Relaxed structures: Cu3AgBr4

One point defect at a time was put into strained Cu3AgBr4: Ag vacancy; Cu-on-Ag antisite. The perfect cell has 32 atoms. Its lattice was held, and the atoms relaxed.

Cu3AgBr4 (P-42m), under -2% of biaxial strain in the (001) plane (on the ordered crystal's own axes), relaxed in PBE (VASP):
{"group": "P-42m", "cell": {"a": 5.768, "c": 6.022}, "sites": [["Ag", "1d", 0.5, 0.5, 0], ["Br", "4n", 0.2344, 0.2344, 0.2654], ["Cu", "1a", 0, 0, 0], ["Cu", "2f", 0, 0.5, 0.5]]}

A neutral Ag vacancy in Cu3AgBr4 (P-42m), under -2% of biaxial strain in the (001) plane (on the ordered crystal's own axes), 32-atom cell, relaxed in PBE (VASP):
{"group": "I-42m", "cell": {"a": 11.537, "c": 12.044}, "sites": [["Ag", "2b", 0, 0, 0.5], ["Ag", "4c", 0, 0.5, 0], ["Br", "8i", 0.1234, 0.1234, 0.1241], ["Br", "8i", 0.1341, 0.1341, 0.6325], ["Br", "16j", 0.1326, 0.3661, 0.3662], ["Cu", "8i", 0.2437, 0.2437, 0.004], ["Cu", "16j", 0.0046, 0.244, 0.2447]]}

A neutral Cu-on-Ag antisite in Cu3AgBr4 (P-42m), under -2% of biaxial strain in the (001) plane (on the ordered crystal's own axes), 32-atom cell, relaxed in PBE (VASP):
{"group": "I-42m", "cell": {"a": 11.537, "c": 12.044}, "sites": [["Ag", "2b", 0, 0, 0.5], ["Ag", "4c", 0, 0.5, 0], ["Br", "8i", 0.1232, 0.1232, 0.1226], ["Br", "8i", 0.1343, 0.1343, 0.6321], ["Br", "16j", 0.1316, 0.3654, 0.3657], ["Cu", "2a", 0, 0, 0], ["Cu", "8i", 0.2474, 0.2474, 0.0003], ["Cu", "16j", 0.0005, 0.2467, 0.2464]]}
